Relaxed structures: GaAlSbAs

Films of GaAlSbAs with (11-20) faces were cut to different thicknesses. Each has the bulk's composition, and bare surfaces. Indices refer to the conventional cell of the ordered crystal (R3m). The in-plane lattice was held at the bulk's, and all atoms relaxed.

The (11-20) surface of GaAlSbAs (R3m), 4.2 Å film, relaxed in r2SCAN (VASP):
8
Lattice="7.255 0.0021 0 -2.4061 6.8218 0 0 0 15.0838" pbc="T T F"
Sb 1.042 4.393 6.098
As 5.851 0.995 6.402
Al -1.064 3.244 7.27
Ga 1.454 6.72 7.269
Ga 2.657 3.31 7.815
Al -2.267 6.655 7.814
As 4.648 4.406 8.682
Sb 2.245 0.982 8.986

The (11-20) surface of GaAlSbAs (R3m), 6.3 Å film, relaxed in r2SCAN (VASP):
12
Lattice="7.255 0.0021 0 -2.4061 6.8218 0 0 0 17.1677" pbc="T T F"
Sb 1.257 4.21 6.139
As 6.05 0.875 6.379
Ga 1.473 6.725 6.838
Al -1.097 3.241 6.966
Al 6.944 0.123 8.584
Sb 2.234 0.976 8.584
Ga 2.283 3.63 8.584
As 4.68 4.407 8.584
Al -1.097 3.241 10.201
Ga 1.473 6.725 10.329
As 6.05 0.875 10.788
Sb 1.257 4.21 11.029

The (11-20) surface of GaAlSbAs (R3m), 8.3 Å film, relaxed in r2SCAN (VASP):
16
Lattice="7.255 0.0021 0 -2.4061 6.8218 0 0 0 19.2515" pbc="T T F"
Sb 1.245 4.219 6.038
As 6.059 0.863 6.426
Ga 1.508 6.668 6.94
Al -1.016 3.215 7.069
Ga 2.383 3.564 8.37
Al 7.021 0.054 8.54
As 4.727 4.36 8.615
Sb 2.299 0.943 8.666
As 5.93 0.949 10.636
Sb 1.096 4.354 10.585
Al 5.818 3.465 10.712
Ga 3.586 0.153 10.881
Al -2.219 6.625 12.183
Ga 2.711 3.257 12.312
As 4.856 4.274 12.826
Sb 2.448 0.808 13.213
